Relaxed structures: HfTaN2

In HfTaN2, every Hf atom was replaced by Ti or Zr. Each began in the structure of HfTaN2, and the atoms and the lattice relaxed within its symmetry.

TiTaN2 (P-6m2), relaxed in PBEsol (our DFT code):
{"group": "P-6m2", "cell": {"a": 2.935, "c": 5.306}, "sites": [["N", "2i", "2/3", "1/3", 0.2465], ["Ta", "1d", "1/3", "2/3", 0.5], ["Ti", "1a", 0, 0, 0]]}

TiTaN2 (P-6m2), relaxed in r2SCAN (our DFT code):
{"group": "P-6m2", "cell": {"a": 2.947, "c": 5.354}, "sites": [["N", "2i", "2/3", "1/3", 0.247], ["Ta", "1d", "1/3", "2/3", 0.5], ["Ti", "1a", 0, 0, 0]]}

ZrTaN2 (P-6m2), relaxed in r2SCAN (our DFT code):
{"group": "P-6m2", "cell": {"a": 3.05, "c": 5.579}, "sites": [["N", "2i", "2/3", "1/3", 0.263], ["Ta", "1d", "1/3", "2/3", 0.5], ["Zr", "1a", 0, 0, 0]]}

TiTaN2 (P-6m2), held on the lattice of HfTaN2, relaxed in PBEsol (our DFT code):
{"group": "P-6m2", "cell": {"a": 3.017, "c": 5.518}, "sites": [["N", "2i", "2/3", "1/3", 0.2502], ["Ta", "1d", "1/3", "2/3", 0.5], ["Ti", "1a", 0, 0, 0]]}

TiTaN2 (P-6m2), held on the lattice of HfTaN2, relaxed in PBE (VASP):
{"group": "P-6m2", "cell": {"a": 3.042, "c": 5.574}, "sites": [["N", "2i", "2/3", "1/3", 0.2506], ["Ta", "1d", "1/3", "2/3", 0.5], ["Ti", "1a", 0, 0, 0]]}

TiTaN2 (P-6m2), held on the lattice of HfTaN2, relaxed in r2SCAN (our DFT code):
{"group": "P-6m2", "cell": {"a": 3.029, "c": 5.564}, "sites": [["N", "2i", "2/3", "1/3", 0.2505], ["Ta", "1d", "1/3", "2/3", 0.5], ["Ti", "1a", 0, 0, 0]]}
